Relaxed structures: CoPdNiSi6

A uniaxial stress strained CoPdNiSi6 along [010]. Positive strain is tensile. Indices refer to the conventional cell of the ordered crystal (Imm2). The atoms and the rest of the lattice relaxed, so that the only stress is the imposed one.

CoPdNiSi6 (Imm2), -1.6% uniaxial strain along [010], relaxed in r2SCAN (VASP):
{"group": "Imm2", "cell": {"a": 3.851, "b": 5.495, "c": 11.568}, "sites": [["Co", "2a", 0, 0, 0.0021], ["Ni", "2a", 0, 0, 0.6651], ["Pd", "2a", 0, 0, 0.3326], ["Si", "4d", 0, 0.2277, 0.8353], ["Si", "4d", 0, 0.2588, 0.1586], ["Si", "4d", 0, 0.2641, 0.5062]]}

CoPdNiSi6 (Imm2), -1.6% uniaxial strain along [010], relaxed in PBEsol (VASP):
{"group": "Imm2", "cell": {"a": 3.854, "b": 5.491, "c": 11.565}, "sites": [["Co", "2a", 0, 0, 0.0021], ["Ni", "2a", 0, 0, 0.6651], ["Pd", "2a", 0, 0, 0.3327], ["Si", "4d", 0, 0.2288, 0.8353], ["Si", "4d", 0, 0.2586, 0.1589], ["Si", "4d", 0, 0.2637, 0.5059]]}

CoPdNiSi6 (Imm2), -0.8% uniaxial strain along [010], relaxed in r2SCAN (VASP):
{"group": "Imm2", "cell": {"a": 3.839, "b": 5.54, "c": 11.528}, "sites": [["Co", "2a", 0, 0, 0.0022], ["Ni", "2a", 0, 0, 0.6648], ["Pd", "2a", 0, 0, 0.3328], ["Si", "4d", 0, 0.227, 0.8353], ["Si", "4d", 0, 0.2591, 0.1587], ["Si", "4d", 0, 0.2647, 0.5061]]}

CoPdNiSi6 (Imm2), -0.8% uniaxial strain along [010], relaxed in PBEsol (VASP):
{"group": "Imm2", "cell": {"a": 3.84, "b": 5.536, "c": 11.527}, "sites": [["Co", "2a", 0, 0, 0.0021], ["Ni", "2a", 0, 0, 0.6649], ["Pd", "2a", 0, 0, 0.3328], ["Si", "4d", 0, 0.228, 0.8353], ["Si", "4d", 0, 0.2587, 0.159], ["Si", "4d", 0, 0.2643, 0.5058]]}

CoPdNiSi6 (Imm2), +0.8% uniaxial strain along [010], relaxed in r2SCAN (VASP):
{"group": "Imm2", "cell": {"a": 3.816, "b": 5.629, "c": 11.45}, "sites": [["Co", "2a", 0, 0, 0.0024], ["Ni", "2a", 0, 0, 0.6644], ["Pd", "2a", 0, 0, 0.333], ["Si", "4d", 0, 0.2257, 0.8352], ["Si", "4d", 0, 0.2597, 0.159], ["Si", "4d", 0, 0.266, 0.5059]]}

CoPdNiSi6 (Imm2), +0.8% uniaxial strain along [010], relaxed in PBEsol (VASP):
{"group": "Imm2", "cell": {"a": 3.815, "b": 5.625, "c": 11.452}, "sites": [["Co", "2a", 0, 0, 0.0023], ["Ni", "2a", 0, 0, 0.6645], ["Pd", "2a", 0, 0, 0.3331], ["Si", "4d", 0, 0.2267, 0.8352], ["Si", "4d", 0, 0.2591, 0.1593], ["Si", "4d", 0, 0.2654, 0.5056]]}

CoPdNiSi6 (Imm2), +1.6% uniaxial strain along [010], relaxed in r2SCAN (VASP):
{"group": "Imm2", "cell": {"a": 3.804, "b": 5.674, "c": 11.412}, "sites": [["Co", "2a", 0, 0, 0.0025], ["Ni", "2a", 0, 0, 0.6642], ["Pd", "2a", 0, 0, 0.3332], ["Si", "4d", 0, 0.225, 0.8351], ["Si", "4d", 0, 0.26, 0.1592], ["Si", "4d", 0, 0.2666, 0.5058]]}

CoPdNiSi6 (Imm2), +1.6% uniaxial strain along [010], relaxed in PBEsol (VASP):
{"group": "Imm2", "cell": {"a": 3.803, "b": 5.67, "c": 11.417}, "sites": [["Co", "2a", 0, 0, 0.0024], ["Ni", "2a", 0, 0, 0.6642], ["Pd", "2a", 0, 0, 0.3332], ["Si", "4d", 0, 0.2261, 0.8351], ["Si", "4d", 0, 0.2593, 0.1594], ["Si", "4d", 0, 0.2659, 0.5055]]}

CoPdNiSi6 (Imm2), +1.6% uniaxial strain along [010], other dimensions held, relaxed in r2SCAN (VASP):
{"group": "Imm2", "cell": {"a": 3.827, "b": 5.674, "c": 11.489}, "sites": [["Co", "2a", 0, 0, 0.0024], ["Ni", "2a", 0, 0, 0.6643], ["Pd", "2a", 0, 0, 0.3331], ["Si", "4d", 0, 0.2253, 0.8352], ["Si", "4d", 0, 0.2598, 0.159], ["Si", "4d", 0, 0.2664, 0.5058]]}

CoPdNiSi6 (Imm2), +1.6% uniaxial strain along [010], other dimensions held, relaxed in PBEsol (VASP):
{"group": "Imm2", "cell": {"a": 3.827, "b": 5.67, "c": 11.489}, "sites": [["Co", "2a", 0, 0, 0.0023], ["Ni", "2a", 0, 0, 0.6644], ["Pd", "2a", 0, 0, 0.3332], ["Si", "4d", 0, 0.2263, 0.8352], ["Si", "4d", 0, 0.2591, 0.1593], ["Si", "4d", 0, 0.2658, 0.5056]]}
